Crystal record: BeCdHg3S5 (R3m)

This crystal was derived from MgCdHg3S5 (R3m; itself made from HgS by substitution) by replacing Mg by Be.

HSE06: hybrid DFT (our DFT code), gave the structure
r2SCAN: meta-GGA DFT (our DFT code), relaxed for itself
SevenNet-l3i5+D3(BJ): machine-learned potential, relaxed for itself

Computing times, on virtual CPUs of a shared AMD EPYC server
Method | k-points | One run
HSE06 (our DFT code) | 4×4×4 | 2.3 min on 2 CPUs
r2SCAN (our DFT code) | 7×7×7 | 3.3 min on 1 CPU
DD-PBE0 (our DFT code) | 4×4×4 | 70 s on 2 CPUs
SevenNet-l3i5+D3(BJ) | n/a | under 1 s on 1 CPU
One run is the wall time to compute the 10-atom cell from scratch, at fixed geometry with those k-points, plus any analysis of its bands, orbitals and charges, which differs between methods. One run of DD-PBE0 (our DFT code) leaves out the run for its permittivity. Semilocal runs correct the energies, forces and stresses of HSE06 (our DFT code) for a coarse k-mesh, and a single run's time leaves them out.

A machine-learned potential finds that this structure, once disturbed, distorts and gains at least 39 meV per atom. Spin-orbit coupling is left out of the properties listed below, though the crystal holds Hg. The formation energy's elemental references include the S8 molecule. The HSE06 k-mesh is coarse, which can put its gap about 0.05 eV off.

{"space_group": "R3m (No. 160, hexagonal axes)", "abc_angstrom": [4.023, 4.023, 50.165], "angles": [90, 90, 120], "sites": [["Be", "3a", 0, 0, 0.9986], ["S", "3a", 0, 0, 0.9578], ["S", "3a", 0, 0, 0.5545], ["S", "3a", 0, 0, 0.1515], ["S", "3a", 0, 0, 0.7475], ["S", "3a", 0, 0, 0.3431], ["Cd", "3a", 0, 0, 0.2016], ["Hg", "3a", 0, 0, 0.6045], ["Hg", "3a", 0, 0, 0.7975], ["Hg", "3a", 0, 0, 0.3934]]}

Property | HSE06 | r2SCAN | SevenNet-l3i5+D3(BJ)
Band gap (eV) | 1.11 | 0.51 | n/a
Formation energy (eV/atom) | −0.443 | −0.452 | −0.399
Volume per atom (Å³) | 23.44 | 23.45 | 23.29
Bulk modulus (GPa) | n/a | n/a | 61

In HSE06 the gap is direct. LDA in the program VASP disagrees on the band gap, giving 0.10 eV. PBEsol in our DFT code disagrees on the band gap, giving 0.14 eV.

At 0 K, HSE06 finds no imaginary vibration at the zone centre, though SevenNet-l3i5+D3(BJ) finds it unstable, with imaginary vibration in a supercell of 40 atoms (down to 69i cm⁻¹).